Relaxed structures: CePd2Al3In5

Biaxial strain was applied to CePd2Al3In5 in the (100) plane. Positive strain is tensile. Indices refer to the conventional cell of the ordered crystal (Cm). The atoms and the rest of the lattice relaxed, so that the only stress is the imposed one.

CePd2Al3In5 (Cm), -3% biaxial strain in the (100) plane, spin-polarized, relaxed in PBEsol:
{"group": "Cm", "cell": {"a": 12.387, "b": 4.537, "c": 9.113, "beta": 120.35}, "sites": [["Al", "2a", 0.0737, 0, 0.4078], ["Al", "2a", 0.2974, 0, 0.3695], ["Al", "2a", 0.3651, 0, 0.7056], ["Ce", "2a", 0.4781, 0.5, 0.9848], ["In", "2a", 0.1245, 0.5, 0.2636], ["In", "2a", 0.1442, 0.5, 0.9132], ["In", "2a", 0.1937, 0.5, 0.6216], ["In", "2a", 0.3516, 0, 0.1058], ["In", "2a", 0.441, 0.5, 0.5994], ["Pd", "2a", 0.1913, 0, 0.7705], ["Pd", "2a", 0.3393, 0.5, 0.2582]]}

CePd2Al3In5 (Cm), -1.5% biaxial strain in the (100) plane, spin-polarized, relaxed in PBEsol:
{"group": "Cm", "cell": {"a": 12.268, "b": 4.607, "c": 9.254, "beta": 121.22}, "sites": [["Al", "2a", 0.0747, 0, 0.411], ["Al", "2a", 0.2966, 0, 0.3688], ["Al", "2a", 0.3672, 0, 0.7035], ["Ce", "2a", 0.4823, 0.5, 0.9876], ["In", "2a", 0.1224, 0.5, 0.2686], ["In", "2a", 0.1459, 0.5, 0.91], ["In", "2a", 0.1939, 0.5, 0.6234], ["In", "2a", 0.3471, 0, 0.105], ["In", "2a", 0.4396, 0.5, 0.5971], ["Pd", "2a", 0.1944, 0, 0.769], ["Pd", "2a", 0.3358, 0.5, 0.256]]}

CePd2Al3In5 (Cm), +1.5% biaxial strain in the (100) plane, spin-polarized, relaxed in PBEsol:
{"group": "Cm", "cell": {"a": 12.077, "b": 4.747, "c": 9.536, "beta": 122.79}, "sites": [["Al", "2a", 0.0753, 0, 0.4156], ["Al", "2a", 0.294, 0, 0.3676], ["Al", "2a", 0.3709, 0, 0.6978], ["Ce", "2a", 0.4905, 0.5, 0.9924], ["In", "2a", 0.1173, 0.5, 0.2773], ["In", "2a", 0.151, 0.5, 0.9056], ["In", "2a", 0.1955, 0.5, 0.6267], ["In", "2a", 0.3369, 0, 0.1031], ["In", "2a", 0.4384, 0.5, 0.5933], ["Pd", "2a", 0.2024, 0, 0.7683], ["Pd", "2a", 0.3277, 0.5, 0.2523]]}

CePd2Al3In5 (Cm), +3% biaxial strain in the (100) plane, other dimensions held, spin-polarized, relaxed in PBEsol:
{"group": "Cm", "cell": {"a": 12.258, "b": 4.817, "c": 9.677, "beta": 122.78}, "sites": [["Al", "2a", 0.0739, 0, 0.4156], ["Al", "2a", 0.2932, 0, 0.3665], ["Al", "2a", 0.3705, 0, 0.6965], ["Ce", "2a", 0.4904, 0.5, 0.9927], ["In", "2a", 0.1176, 0.5, 0.2788], ["In", "2a", 0.1519, 0.5, 0.9062], ["In", "2a", 0.1972, 0.5, 0.6284], ["In", "2a", 0.336, 0, 0.102], ["In", "2a", 0.4395, 0.5, 0.5934], ["Pd", "2a", 0.2028, 0, 0.7663], ["Pd", "2a", 0.3272, 0.5, 0.2536]]}
